Trigonal KRbCr2O3 from first principles

This crystal was derived from Rb2Sn2O3 (R-3m) by replacing 50% of the Rb by K in an ordered pattern, then replacing Sn by Cr.

The geometry is from PBEsol (VASP, 520 eV cutoff) under symmetry constraints. Values from the machine-learned potential CHGNet 0.3.0 follow a separate relaxation.

Computing times, on virtual CPUs of a shared server
Method | k-points | One run
PBEsol (VASP) | 8×8×8 | 3.2 min on 4 CPUs
CHGNet 0.3.0 | n/a | under 1 s on 1 CPU
One run is the wall time to compute the 7-atom cell from scratch, at fixed geometry with those k-points, plus any analysis of its bands, orbitals and charges, which differs between methods.

A machine-learned potential finds that this structure, once disturbed, distorts and gains at least 77 meV per atom. The density of states is a broadened average over interpolated bands, and can be 20% or more from the value at the Fermi level itself. Bulk KRbCr2O3 was computed with parallel spins. At its relaxed geometry under PBEsol, one antiparallel start ends about 100 meV per magnetic atom higher, and no other order was tried.

The crystal is trigonal (R-3m). Its primitive cell in JSON:
{"lattice_angstrom": [[3.0045, 1.7347, 5.2824], [-3.0045, 1.7347, 5.2824], [0.0, -3.4693, 5.2824]], "species": ["O", "O", "O", "K", "Rb", "Cr", "Cr"], "fractional": [[0.0, 0.5, 0.0], [0.0, 0.0, 0.5], [0.5, 0.0, 0.0], [0.5, 0.5, 0.5], [0.0, 0.0, 0.0], [0.2008, 0.2008, 0.2008], [0.7992, 0.7992, 0.7992]]}

Property | Method and value
Formation energy (eV/atom) | PBEsol gives −1.195
Spin moment per atom (μB) | PBEsol gives 0.96
Volume per atom (Å³) | PBEsol gives 23.60, CHGNet 0.3.0 gives 29.96
Density of states at E_F (states/eV per atom) | PBEsol gives 0.77

It has no band gap in PBEsol, and the states at the Fermi level are mainly Cr d.

At 0 K, CHGNet 0.3.0 finds it unstable, with imaginary vibration at the zone centre (down to 792i cm⁻¹).